Crystal record: AgMg2InTe4 (I-42m)

AgMg2InTe4 was built from AgCd2InTe4 (I-42m) by replacing Cd by Mg.

Method
PBEsol: plane-wave DFT (GPAW), gave the structure
HSEsol: hybrid DFT (VASP), at the PBEsol geometry
PET-OMAD-S: machine-learned potential, relaxed for itself
rSCAN: meta-GGA DFT (VASP), at the PBEsol geometry

Computing times, on virtual CPUs of a shared server
Method | k-points | One run
PBEsol (GPAW) | 6×6×6 | 3.2 min on 4 CPUs
rSCAN (VASP) | 6×6×6 | not given
HSEsol (VASP) | 3×3×3 | not given
PET-OMAD-S | n/a | under 1 s on 1 CPU
One run is the wall time to compute the 8-atom cell from scratch, at fixed geometry with those k-points, plus any analysis of its bands, orbitals and charges, which differs between methods.

Spin-orbit coupling is left out of the properties listed below, though the crystal holds Te.

Structure
The crystal is tetragonal (I-42m). Its primitive cell in POSCAR format:
AgMg2InTe4
1.0
0 6.3562 -4.5593
0 6.3562 4.5593
4.5593 -6.3562 0
Ag Mg In Te
1 2 1 4
Direct
0 0 0
0.75 0.25 0.5
0.25 0.75 0.5
0.5 0.5 0
0.123 0.123 0.4948
0.877 0.3718 0
0.6282 0.6282 0.5052
0.3718 0.877 0

Mg has 4 Te at 2.78 Å; In has 4 Te at 2.79 Å; Ag has 4 Te at 2.76 Å.

Properties
Property | Method and value
Band gap (eV) | PBEsol gives 1.11, HSEsol gives 1.88, rSCAN gives 1.61
Formation energy (eV/atom) | PBEsol gives −0.513, PET-OMAD-S gives −0.510
Volume per atom (Å³) | PBEsol gives 33.03, PET-OMAD-S gives 33.23
Bulk modulus (GPa) | PET-OMAD-S gives 37
Shear modulus (GPa) | PET-OMAD-S gives 13
Debye temperature from elasticity (K) | PET-OMAD-S gives 167
Highest TO phonon at Γ (cm⁻¹) | PBEsol gives 256, PET-OMAD-S gives 251

In PBEsol the gap is direct; the valence edge is mainly Te p; the conduction edge is mainly Te s and In s.

Stability
At 0 K, PBEsol finds no imaginary vibration at the zone centre.